Computed properties of Ca2AsPS6 (R3)

This crystal was modelled from CaPS3 (R-3) by replacing 50% of the P by As in an ordered pattern.

We optimised the atoms and lattice with plane-wave HSE06+D3 in VASP, keeping the symmetry. For comparison we relaxed it with r2SCAN+D3(BJ) (our DFT code) and the machine-learned potential PET-OMAD-S+D3(BJ).

Computing times, on virtual CPUs of a shared AMD EPYC server
Method | k-points | One run
HSE06+D3 (VASP) | 2×2×2 | not given
r2SCAN+D3(BJ) (our DFT code) | 4×4×4 | 29 s on 1 CPU
SCAN (VASP) | 4×4×4 | not given
HISS (our DFT code) | 3×3×3 | 64 s on 1 CPU
PET-OMAD-S+D3(BJ) | n/a | under 1 s on 1 CPU
One run is the wall time to compute the 10-atom cell from scratch, at fixed geometry with those k-points, plus any analysis of its bands, orbitals and charges, which differs between methods. Semilocal runs correct the energies, forces and stresses of HSE06+D3 (VASP) for a coarse k-mesh, and a single run's time leaves them out.

The formation energy's elemental references include orthorhombic P and the S8 molecule. HSE06+D3 (VASP): In tests on layered crystals, this functional mostly had a layer's own lattice within 1%, but put the layers 2 to 3% too far apart. The HSE06+D3 k-mesh is coarse, which can put its gap about 0.1 eV off.

data_Ca2AsPS6
_symmetry_space_group_name_H-M 'R3'
_symmetry_Int_Tables_number 146
_cell_length_a 6.568
_cell_length_b 6.568
_cell_length_c 20.147
_cell_angle_alpha 90
_cell_angle_beta 90
_cell_angle_gamma 120
loop_
_atom_site_label
_atom_site_fract_x
_atom_site_fract_y
_atom_site_fract_z
As1 0 0 0.444
P1 0 0 0.5585
S1 0.0232 0.3851 0.251
S2 0.3037 0.3375 0.0815
Ca1 0 0 0.1773
Ca2 0 0 0.8228

Property | Method and value
Band gap (eV) | HSE06+D3 gives 3.46, r2SCAN+D3(BJ) gives 2.64
Formation energy (eV/atom) | r2SCAN+D3(BJ) gives −1.166, PET-OMAD-S+D3(BJ) gives −1.054
Volume per atom (Å³) | HSE06+D3 gives 25.09, r2SCAN+D3(BJ) gives 24.15, PET-OMAD-S+D3(BJ) gives 22.01
Bulk modulus (GPa) | PET-OMAD-S+D3(BJ) gives 31
Harmonic-mean electron mass (m_e) | r2SCAN+D3(BJ) gives 0.845
Harmonic-mean hole mass (m_e) | r2SCAN+D3(BJ) gives 1.63

In HSE06+D3 the gap is indirect; the valence edge is mainly S p.

At 0 K, HSE06+D3 finds no imaginary vibration at the zone centre. Its HSE06+D3 energy of mixing from CaPS3 and CaAsS3 in the R-3 structure is +3 meV/atom.